Orthorhombic HfZrW2P4 from first principles

This crystal was modelled from ZrWP2 (Imm2; itself made from NbP by substitution) by making a 2 + 2 superlattice of Zr and Hf (100) planes ({100} on the underlying tetragonal axes).

Method
PBEsol: plane-wave DFT, gave the structure
SevenNet-l3i5: machine-learned potential, relaxed for itself

Computing times, on virtual CPUs of a shared Intel Xeon (Granite Rapids) server
Method | k-points | One run
PBEsol | 10×5×3 | 5.1 min on 1 CPU
r2SCAN | 10×5×3 | 8.4 min on 2 CPUs
SevenNet-l3i5 | n/a | 1 s on 1 CPU
One run is the wall time to compute the 16-atom cell from scratch, at fixed geometry with those k-points, plus any analysis of its bands, orbitals and charges, which differs between methods.

The density of states is a broadened average over interpolated bands, and can be 20% or more from the value at the Fermi level itself. The formation energy's elemental references include orthorhombic P.

Structure
Orthorhombic, Pmn21 (No. 31), with a = 3.380 Å, b = 6.509 Å, c = 11.503 Å
P 2a (0, 0.624, 0.9101), 2a (0, 0.126, 0.9099), 2a (0, 0.375, 0.1709), 2a (0, 0.875, 0.1727)
Hf 2a (0, 0.625, 0.5003)
Zr 2a (0, 0.125, 0.5006)
W 2a (0, 0.375, 0.7521), 2a (0, 0.875, 0.7528)

Properties
Property | PBEsol | SevenNet-l3i5
Formation energy (eV/atom) | −0.926 | −0.867
Volume per atom (Å³) | 15.82 | 16.20
Bulk modulus (GPa) | n/a | 212
Density of states within 0.4 eV of E_F (states/eV per atom) | 0.24 | n/a

It has no band gap in PBEsol.

Stability
At 0 K, SevenNet-l3i5 finds no imaginary vibration in a supercell of 32 atoms.